Monoclinic CrAuSe4 from first principles

The starting structure is a calculated one, made by putting other elements into a structure from the Materials Project or the Crystallography Open Database and relaxing it with the learned potential PET-OMat.

We optimised the atoms and lattice with plane-wave r2SCAN in our DFT code, keeping the symmetry. For comparison we relaxed it with the hybrid HSE06 (our DFT code) and PBEsol (our DFT code).

Computing times, on virtual CPUs of a shared AMD EPYC server
Method | k-points | One run
r2SCAN (our DFT code) | 9×7×2 | 95 s on 2 CPUs
PBEsol (our DFT code) | 9×7×2 | 2.7 min on 1 CPU
r2SCAN (our DFT code, second run) | 9×7×2 | 71 s on 2 CPUs
HSE06 (our DFT code) | 9×7×2 | 89 s on 16 CPUs
PBEsol+DMFT (w2dynamics) | 10×8×6 | not given
One run is the wall time to compute the 12-atom cell from scratch, at fixed geometry with those k-points, plus any analysis of its bands, orbitals and charges, which differs between methods. DMFT's k-points and times are for primitive cells, which can have fewer atoms, and one run covers its bands and all the iterations of its loop.

The density of states is a broadened average over interpolated bands, and can be 20% or more from the value at the Fermi level itself. Bulk CrAuSe4 was computed with one antiparallel order, which can lower its symmetry. At its relaxed geometry under PBEsol, the parallel order ends about 40 meV per magnetic atom higher, and no other order was tried.

The crystal is monoclinic (P2/m). Its 12-atom cell in POSCAR format:
CrAuSe4
1.0
0 -3.7149 0
-5.0875 0 0.0195
0.4211 0 -14.394
Cr Se Au
2 8 2
Direct
0.5 0 0.75
0.5 0 0.25
0 0.6911 0.8022
0 0.3089 0.6978
0.5 0.7908 0.5876
0.5 0.2092 0.9124
0 0.6911 0.3022
0 0.3089 0.1978
0.5 0.7908 0.0876
0.5 0.2092 0.4124
0 0 0
0 0 0.5

Property | Method and value
Band gap (eV) | r2SCAN gives 0.17, HSE06 gives 0.60, PBEsol gives 0.00
Formation energy (eV/atom) | r2SCAN gives −0.406, HSE06 gives −0.392, PBEsol gives −0.252
Volume per atom (Å³) | r2SCAN gives 22.67, HSE06 gives 22.74, PBEsol gives 21.25
Bulk modulus (GPa) | PBEsol gives 43
Density of states within 0.4 eV of E_F (states/eV per atom) | PBEsol gives 0.25

GAM in the program VASP disagrees on the volume per atom, giving 25.11 Å³. Dynamical mean-field theory (PBEsol+DMFT in w2dynamics; U = 4.5 eV and J = 0.7 eV on Cr d; a static U of 3 eV on Se p) describes the paramagnet at 600 K. Such results depend on U and J, and a gap is typically 0.6 eV off. The paramagnet is an insulator, whose states are 13% Cr d just below the gap and 36% just above. It has a gap of about 0.2 eV and unscreened d moments of up to 3.3 μB.

At 0 K, r2SCAN finds no imaginary vibration at the zone centre.